Relaxed structures: In4Ga2P3As3

In In4Ga2P3As3, every Ga atom was replaced by B or Al. Each began in the structure of In4Ga2P3As3, and the atoms and the lattice relaxed within its symmetry.

In4Ga2P3As3 (P3m1), relaxed in r2SCAN (our DFT code):
{"group": "P3m1", "cell": {"a": 4.142, "c": 20.354}, "sites": [["As", "1b", "1/3", "2/3", 0.0001], ["As", "1b", "1/3", "2/3", 0.4961], ["As", "1c", "2/3", "1/3", 0.6744], ["Ga", "1a", 0, 0, 0.2085], ["Ga", "1a", 0, 0, 0.7124], ["In", "1b", "1/3", "2/3", 0.367], ["In", "1b", "1/3", "2/3", 0.871], ["In", "1c", "2/3", "1/3", 0.0487], ["In", "1c", "2/3", "1/3", 0.5447], ["P", "1a", 0, 0, 0.3244], ["P", "1a", 0, 0, 0.8283], ["P", "1c", "2/3", "1/3", 0.1744]]}

In4Ga2P3As3 (P3m1), relaxed in GAM (VASP):
{"group": "P3m1", "cell": {"a": 4.218, "c": 20.737}, "sites": [["As", "1b", "1/3", "2/3", 0.0009], ["As", "1b", "1/3", "2/3", 0.495], ["As", "1c", "2/3", "1/3", 0.6747], ["Ga", "1a", 0, 0, 0.2081], ["Ga", "1a", 0, 0, 0.7146], ["In", "1b", "1/3", "2/3", 0.3646], ["In", "1b", "1/3", "2/3", 0.8711], ["In", "1c", "2/3", "1/3", 0.0498], ["In", "1c", "2/3", "1/3", 0.5441], ["P", "1a", 0, 0, 0.3235], ["P", "1a", 0, 0, 0.8299], ["P", "1c", "2/3", "1/3", 0.1739]]}

In4Ga2P3As3 (P3m1), relaxed in SCAN (VASP):
{"group": "P3m1", "cell": {"a": 4.135, "c": 20.295}, "sites": [["As", "1b", "1/3", "2/3", 0.0001], ["As", "1b", "1/3", "2/3", 0.4963], ["As", "1c", "2/3", "1/3", 0.6735], ["Ga", "1a", 0, 0, 0.2093], ["Ga", "1a", 0, 0, 0.7114], ["In", "1b", "1/3", "2/3", 0.3678], ["In", "1b", "1/3", "2/3", 0.8711], ["In", "1c", "2/3", "1/3", 0.0486], ["In", "1c", "2/3", "1/3", 0.5441], ["P", "1a", 0, 0, 0.3253], ["P", "1a", 0, 0, 0.828], ["P", "1c", "2/3", "1/3", 0.1746]]}

In4B2P3As3 (P3m1), unstable to distortion according to a learned potential, relaxed in PBEsol (our DFT code):
{"group": "P3m1", "cell": {"a": 3.919, "c": 19.708}, "sites": [["As", "1b", "1/3", "2/3", 0.4934], ["As", "1b", "1/3", "2/3", 0.9972], ["As", "1c", "2/3", "1/3", 0.6848], ["B", "1a", 0, 0, 0.2127], ["B", "1a", 0, 0, 0.7161], ["In", "1b", "1/3", "2/3", 0.3623], ["In", "1b", "1/3", "2/3", 0.8662], ["In", "1c", "2/3", "1/3", 0.0559], ["In", "1c", "2/3", "1/3", 0.5522], ["P", "1a", 0, 0, 0.3108], ["P", "1a", 0, 0, 0.8145], ["P", "1c", "2/3", "1/3", 0.1838]]}

In4B2P3As3 (P3m1), unstable to distortion according to a learned potential, relaxed in GAM (VASP):
{"group": "P3m1", "cell": {"a": 3.994, "c": 19.994}, "sites": [["As", "1b", "1/3", "2/3", 0.493], ["As", "1b", "1/3", "2/3", 0.998], ["As", "1c", "2/3", "1/3", 0.6855], ["B", "1a", 0, 0, 0.2135], ["B", "1a", 0, 0, 0.718], ["In", "1b", "1/3", "2/3", 0.3599], ["In", "1b", "1/3", "2/3", 0.865], ["In", "1c", "2/3", "1/3", 0.0562], ["In", "1c", "2/3", "1/3", 0.551], ["P", "1a", 0, 0, 0.3107], ["P", "1a", 0, 0, 0.8154], ["P", "1c", "2/3", "1/3", 0.1838]]}

In4B2P3As3 (P3m1), unstable to distortion according to a learned potential, relaxed in SCAN (VASP):
{"group": "P3m1", "cell": {"a": 3.933, "c": 19.69}, "sites": [["As", "1b", "1/3", "2/3", 0.4938], ["As", "1b", "1/3", "2/3", 0.9975], ["As", "1c", "2/3", "1/3", 0.6846], ["B", "1a", 0, 0, 0.2128], ["B", "1a", 0, 0, 0.7167], ["In", "1b", "1/3", "2/3", 0.3623], ["In", "1b", "1/3", "2/3", 0.8666], ["In", "1c", "2/3", "1/3", 0.055], ["In", "1c", "2/3", "1/3", 0.5518], ["P", "1a", 0, 0, 0.311], ["P", "1a", 0, 0, 0.8149], ["P", "1c", "2/3", "1/3", 0.183]]}

In4Al2P3As3 (P3m1), relaxed in r2SCAN (our DFT code):
{"group": "P3m1", "cell": {"a": 4.143, "c": 20.331}, "sites": [["Al", "1a", 0, 0, 0.208], ["Al", "1a", 0, 0, 0.7118], ["As", "1b", "1/3", "2/3", 0.0002], ["As", "1b", "1/3", "2/3", 0.4963], ["As", "1c", "2/3", "1/3", 0.6749], ["In", "1b", "1/3", "2/3", 0.3671], ["In", "1b", "1/3", "2/3", 0.871], ["In", "1c", "2/3", "1/3", 0.0488], ["In", "1c", "2/3", "1/3", 0.5448], ["P", "1a", 0, 0, 0.3241], ["P", "1a", 0, 0, 0.828], ["P", "1c", "2/3", "1/3", 0.1751]]}

In4Al2P3As3 (P3m1), relaxed in PBEsol (our DFT code):
{"group": "P3m1", "cell": {"a": 4.131, "c": 20.245}, "sites": [["Al", "1a", 0, 0, 0.2077], ["Al", "1a", 0, 0, 0.7118], ["As", "1b", "1/3", "2/3", 0.0003], ["As", "1b", "1/3", "2/3", 0.4961], ["As", "1c", "2/3", "1/3", 0.6748], ["In", "1b", "1/3", "2/3", 0.3668], ["In", "1b", "1/3", "2/3", 0.871], ["In", "1c", "2/3", "1/3", 0.0491], ["In", "1c", "2/3", "1/3", 0.5448], ["P", "1a", 0, 0, 0.3242], ["P", "1a", 0, 0, 0.8283], ["P", "1c", "2/3", "1/3", 0.1752]]}

In4Al2P3As3 (P3m1), relaxed in GAM (VASP):
{"group": "P3m1", "cell": {"a": 4.198, "c": 20.622}, "sites": [["Al", "1a", 0, 0, 0.2081], ["Al", "1a", 0, 0, 0.7143], ["As", "1b", "1/3", "2/3", 0.0009], ["As", "1b", "1/3", "2/3", 0.4949], ["As", "1c", "2/3", "1/3", 0.6758], ["In", "1b", "1/3", "2/3", 0.3644], ["In", "1b", "1/3", "2/3", 0.8707], ["In", "1c", "2/3", "1/3", 0.0502], ["In", "1c", "2/3", "1/3", 0.5444], ["P", "1a", 0, 0, 0.3224], ["P", "1a", 0, 0, 0.8286], ["P", "1c", "2/3", "1/3", 0.1754]]}

In4Al2P3As3 (P3m1), relaxed in SCAN (VASP):
{"group": "P3m1", "cell": {"a": 4.135, "c": 20.277}, "sites": [["Al", "1a", 0, 0, 0.2078], ["Al", "1a", 0, 0, 0.7117], ["As", "1b", "1/3", "2/3", 0.0004], ["As", "1b", "1/3", "2/3", 0.4964], ["As", "1c", "2/3", "1/3", 0.6744], ["In", "1b", "1/3", "2/3", 0.3677], ["In", "1b", "1/3", "2/3", 0.8715], ["In", "1c", "2/3", "1/3", 0.0484], ["In", "1c", "2/3", "1/3", 0.5442], ["P", "1a", 0, 0, 0.3242], ["P", "1a", 0, 0, 0.8282], ["P", "1c", "2/3", "1/3", 0.1749]]}

In4Al2P3As3 (P3m1), relaxed in HSE06 (our DFT code):
{"group": "P3m1", "cell": {"a": 4.143, "c": 20.326}, "sites": [["Al", "1a", 0, 0, 0.208], ["Al", "1a", 0, 0, 0.712], ["As", "1b", "1/3", "2/3", 0.0003], ["As", "1b", "1/3", "2/3", 0.4962], ["As", "1c", "2/3", "1/3", 0.6747], ["In", "1b", "1/3", "2/3", 0.3669], ["In", "1b", "1/3", "2/3", 0.871], ["In", "1c", "2/3", "1/3", 0.0489], ["In", "1c", "2/3", "1/3", 0.5447], ["P", "1a", 0, 0, 0.3242], ["P", "1a", 0, 0, 0.8282], ["P", "1c", "2/3", "1/3", 0.1749]]}

In4Al2P3As3 (P3m1), held on the lattice of In4Ga2P3As3, relaxed in r2SCAN (our DFT code):
{"group": "P3m1", "cell": {"a": 4.142, "c": 20.354}, "sites": [["Al", "1a", 0, 0, 0.2081], ["Al", "1a", 0, 0, 0.7119], ["As", "1b", "1/3", "2/3", 0.0001], ["As", "1b", "1/3", "2/3", 0.4962], ["As", "1c", "2/3", "1/3", 0.6748], ["In", "1b", "1/3", "2/3", 0.3671], ["In", "1b", "1/3", "2/3", 0.871], ["In", "1c", "2/3", "1/3", 0.0489], ["In", "1c", "2/3", "1/3", 0.5449], ["P", "1a", 0, 0, 0.3241], ["P", "1a", 0, 0, 0.8279], ["P", "1c", "2/3", "1/3", 0.175]]}

In4Al2P3As3 (P3m1), held on the lattice of In4Ga2P3As3, relaxed in PBEsol (our DFT code):
{"group": "P3m1", "cell": {"a": 4.128, "c": 20.283}, "sites": [["Al", "1a", 0, 0, 0.2078], ["Al", "1a", 0, 0, 0.7119], ["As", "1b", "1/3", "2/3", 0.0002], ["As", "1b", "1/3", "2/3", 0.496], ["As", "1c", "2/3", "1/3", 0.6747], ["In", "1b", "1/3", "2/3", 0.3669], ["In", "1b", "1/3", "2/3", 0.8711], ["In", "1c", "2/3", "1/3", 0.0491], ["In", "1c", "2/3", "1/3", 0.5448], ["P", "1a", 0, 0, 0.3241], ["P", "1a", 0, 0, 0.8282], ["P", "1c", "2/3", "1/3", 0.1751]]}

In4Al2P3As3 (P3m1), held on the lattice of In4Ga2P3As3, relaxed in GAM (VASP):
{"group": "P3m1", "cell": {"a": 4.218, "c": 20.737}, "sites": [["Al", "1a", 0, 0, 0.2083], ["Al", "1a", 0, 0, 0.7144], ["As", "1b", "1/3", "2/3", 0.0009], ["As", "1b", "1/3", "2/3", 0.4949], ["As", "1c", "2/3", "1/3", 0.6758], ["In", "1b", "1/3", "2/3", 0.3643], ["In", "1b", "1/3", "2/3", 0.8706], ["In", "1c", "2/3", "1/3", 0.0501], ["In", "1c", "2/3", "1/3", 0.5443], ["P", "1a", 0, 0, 0.3223], ["P", "1a", 0, 0, 0.8286], ["P", "1c", "2/3", "1/3", 0.1753]]}

In4Al2P3As3 (P3m1), held on the lattice of In4Ga2P3As3, relaxed in SCAN (VASP):
{"group": "P3m1", "cell": {"a": 4.135, "c": 20.293}, "sites": [["Al", "1a", 0, 0, 0.2078], ["Al", "1a", 0, 0, 0.7117], ["As", "1b", "1/3", "2/3", 0.0004], ["As", "1b", "1/3", "2/3", 0.4964], ["As", "1c", "2/3", "1/3", 0.6744], ["In", "1b", "1/3", "2/3", 0.3676], ["In", "1b", "1/3", "2/3", 0.8716], ["In", "1c", "2/3", "1/3", 0.0485], ["In", "1c", "2/3", "1/3", 0.5443], ["P", "1a", 0, 0, 0.3242], ["P", "1a", 0, 0, 0.8282], ["P", "1c", "2/3", "1/3", 0.1749]]}

In4Al2P3As3 (P3m1), held on the lattice of In4Ga2P3As3, relaxed in HSE06 (our DFT code):
{"group": "P3m1", "cell": {"a": 4.143, "c": 20.373}, "sites": [["Al", "1a", 0, 0, 0.2081], ["Al", "1a", 0, 0, 0.7121], ["As", "1b", "1/3", "2/3", 0.0002], ["As", "1b", "1/3", "2/3", 0.4962], ["As", "1c", "2/3", "1/3", 0.6747], ["In", "1b", "1/3", "2/3", 0.367], ["In", "1b", "1/3", "2/3", 0.871], ["In", "1c", "2/3", "1/3", 0.0489], ["In", "1c", "2/3", "1/3", 0.5448], ["P", "1a", 0, 0, 0.3241], ["P", "1a", 0, 0, 0.8282], ["P", "1c", "2/3", "1/3", 0.1749]]}
